Relaxed structures: RbBrF2

The amount of Cs in RbBrF2 was varied, by putting it in place of one Rb atom in cells of 32 and 16 atoms. In each cell the atoms and the lattice relaxed.

RbBrF2 (R-3m), relaxed in PBEsol+D3(BJ) (Quantum ESPRESSO):
{"group": "R-3m", "cell": {"a": 4.477, "c": 17.878}, "sites": [["Br", "3b", 0, 0, 0.5], ["F", "6c", 0, 0, 0.3894], ["Rb", "3a", 0, 0, 0]]}

RbBrF2 (R-3m), relaxed in LDA (CP2K):
{"group": "R-3m", "cell": {"a": 4.414, "c": 17.704}, "sites": [["Br", "3b", 0, 0, 0.5], ["F", "6c", 0, 0, 0.3882], ["Rb", "3a", 0, 0, 0]]}

Cs substituting for Rb in RbBrF2 (R-3m), 12.5% Cs, relaxed in HSE06 (our DFT code):
{"group": "R-3m", "cell": {"a": 9.275, "c": 36.715}, "sites": [["Br", "6c", 0, 0, 0.2494], ["Br", "18h", 0.0069, 0.5035, 0.249], ["Cs", "3a", 0, 0, 0], ["F", "6c", 0, 0, 0.196], ["F", "6c", 0, 0, 0.3027], ["F", "18h", 0.001, 0.5005, 0.8043], ["F", "18h", 0.0154, 0.5077, 0.3024], ["Rb", "3b", 0, 0, 0.5], ["Rb", "9d", 0, 0.5, 0.5], ["Rb", "9e", 0, 0.5, 0]]}

Cs substituting for Rb in RbBrF2 (R-3m), 12.5% Cs, relaxed in PBEsol (our DFT code):
{"group": "R-3m", "cell": {"a": 9.209, "c": 35.876}, "sites": [["Br", "6c", 0, 0, 0.2494], ["Br", "18h", 0.0065, 0.5032, 0.249], ["Cs", "3a", 0, 0, 0], ["F", "6c", 0, 0, 0.1943], ["F", "6c", 0, 0, 0.3044], ["F", "18h", 0.001, 0.5005, 0.806], ["F", "18h", 0.0147, 0.5074, 0.3041], ["Rb", "3b", 0, 0, 0.5], ["Rb", "9d", 0, 0.5, 0.5], ["Rb", "9e", 0, 0.5, 0]]}

Cs substituting for Rb in RbBrF2 (R-3m), 12.5% Cs, relaxed in r2SCAN (our DFT code):
{"group": "R-3m", "cell": {"a": 9.315, "c": 35.151}, "sites": [["Br", "6c", 0, 0, 0.2493], ["Br", "18h", 0.007, 0.5035, 0.2486], ["Cs", "3a", 0, 0, 0], ["F", "6c", 0, 0, 0.193], ["F", "6c", 0, 0, 0.3054], ["F", "18h", 0.001, 0.5005, 0.8074], ["F", "18h", 0.0158, 0.5079, 0.3049], ["Rb", "3b", 0, 0, 0.5], ["Rb", "9d", 0, 0.5, 0.5], ["Rb", "9e", 0, 0.5, 0]]}

Cs substituting for Rb in RbBrF2 (R-3m), 12.5% Cs, relaxed in LDA (CP2K):
{"group": "R-3m", "cell": {"a": 8.907, "c": 35.378}, "sites": [["Br", "6c", 0, 0, 0.2495], ["Br", "18h", 0.0074, 0.5037, 0.2485], ["Cs", "3a", 0, 0, 0], ["F", "6c", 0, 0, 0.1935], ["F", "6c", 0, 0, 0.3055], ["F", "18h", 0.0005, 0.5002, 0.8073], ["F", "18h", 0.0157, 0.5078, 0.3045], ["Rb", "3b", 0, 0, 0.5], ["Rb", "9d", 0, 0.5, 0.5], ["Rb", "9e", 0, 0.5, 0]]}

Cs substituting for Rb in RbBrF2 (R-3m), 25% Cs, relaxed in HSE06 (our DFT code):
{"group": "R-3m", "cell": {"a": 9.355, "c": 18.367}, "sites": [["Br", "3b", 0, 0, 0.5], ["Br", "9d", 0, 0.5, 0.5], ["Cs", "3a", 0, 0, 0], ["F", "6c", 0, 0, 0.3933], ["F", "18h", 0.0163, 0.5081, 0.3936], ["Rb", "9e", 0, 0.5, 0]]}

Cs substituting for Rb in RbBrF2 (R-3m), 25% Cs, relaxed in PBEsol (our DFT code):
{"group": "R-3m", "cell": {"a": 9.287, "c": 17.929}, "sites": [["Br", "3b", 0, 0, 0.5], ["Br", "9d", 0, 0.5, 0.5], ["Cs", "3a", 0, 0, 0], ["F", "6c", 0, 0, 0.3898], ["F", "18h", 0.0155, 0.5078, 0.39], ["Rb", "9e", 0, 0.5, 0]]}

Cs substituting for Rb in RbBrF2 (R-3m), 25% Cs, relaxed in r2SCAN (our DFT code):
{"group": "R-3m", "cell": {"a": 9.393, "c": 17.602}, "sites": [["Br", "3b", 0, 0, 0.5], ["Br", "9d", 0, 0.5, 0.5], ["Cs", "3a", 0, 0, 0], ["F", "6c", 0, 0, 0.3877], ["F", "18h", 0.0165, 0.5083, 0.388], ["Rb", "9e", 0, 0.5, 0]]}

Cs substituting for Rb in RbBrF2 (R-3m), 25% Cs, relaxed in PBEsol+D3(BJ) (Quantum ESPRESSO):
{"group": "R-3m", "cell": {"a": 9.11, "c": 17.849}, "sites": [["Br", "3b", 0, 0, 0.5], ["Br", "9d", 0, 0.5, 0.5], ["Cs", "3a", 0, 0, 0], ["F", "6c", 0, 0, 0.3892], ["F", "18h", 0.0157, 0.5078, 0.3895], ["Rb", "9e", 0, 0.5, 0]]}

Cs substituting for Rb in RbBrF2 (R-3m), 25% Cs, relaxed in LDA (CP2K):
{"group": "R-3m", "cell": {"a": 8.975, "c": 17.719}, "sites": [["Br", "3b", 0, 0, 0.5], ["Br", "9d", 0, 0.5, 0.5], ["Cs", "3a", 0, 0, 0], ["F", "6c", 0, 0, 0.3883], ["F", "18h", 0.0165, 0.5082, 0.3886], ["Rb", "9e", 0, 0.5, 0]]}
